Crystal record: BaZn4Ge2Si (P4/mmm)

This crystal was derived from BaMg4Ge2Si (P4/mmm) by replacing Mg by Zn.

We optimised the atoms and lattice with plane-wave PBEsol, keeping the symmetry. For comparison we relaxed it with the machine-learned potential SevenNet-l3i5.

Computing times, on virtual CPUs of a shared Intel Xeon server
Method | k-points | One run
PBEsol | 8×8×4 | 45 s on 1 CPU
r2SCAN | 8×8×4 | 80 s on 1 CPU
HSE06 | 7×7×3 | 52 s on 4 CPUs
HSE03 | 7×7×3 | 51 s on 4 CPUs
SevenNet-l3i5 | n/a | under 1 s on 1 CPU
One run is the wall time to compute the 8-atom cell from scratch, at fixed geometry with those k-points, plus any analysis of its bands, orbitals and charges, which differs between methods.

PBEsol: This metal's shear constants change too much with the k-mesh or smearing to give. The resistivity is only the part that phonons cause in a perfect, ordered crystal, by the Boltzmann equation with harmonic phonons and no thermal expansion. In tests, half of 74 compounds measured 1.1 to 2 times r2SCAN's value, or 1.2 to 2.1 times PBEsol's, in part from their defects. A quarter measured more, carbides often several times as much, and a few about a third less than was computed. The mean over directions is the inverse of the mean conductivity, and is near a polycrystal's value.

The crystal is tetragonal (P4/mmm). Its primitive cell in extended XYZ format, in Å:
8
Lattice="4.4512 0 0 0 4.4512 0 0 0 7.722" pbc="T T T"
Zn 0 2.226 2.558
Zn 0 2.226 5.164
Zn 2.226 0 2.558
Zn 2.226 0 5.164
Si 0 0 3.861
Ge 2.226 2.226 1.27
Ge 2.226 2.226 6.452
Ba 0 0 0

Formation energy (eV/atom): PBEsol gives −0.236, SevenNet-l3i5 gives −0.222
Volume per atom (Å³): PBEsol gives 19.12, SevenNet-l3i5 gives 20.41
Resistivity from phonons at 300 K (mean over directions), in μΩ cm: PBEsol gives 32.4
Bulk modulus (GPa): PBEsol gives 68, SevenNet-l3i5 gives 51

It has no band gap in PBEsol. It has none in HSE06 or HSE03 either. r2SCAN in a DFT program disagrees on the resistivity from phonons at 300 K (mean over directions), giving 44.3 μΩ cm.

At 0 K, PBEsol finds no imaginary vibration in a supercell of 144 atoms.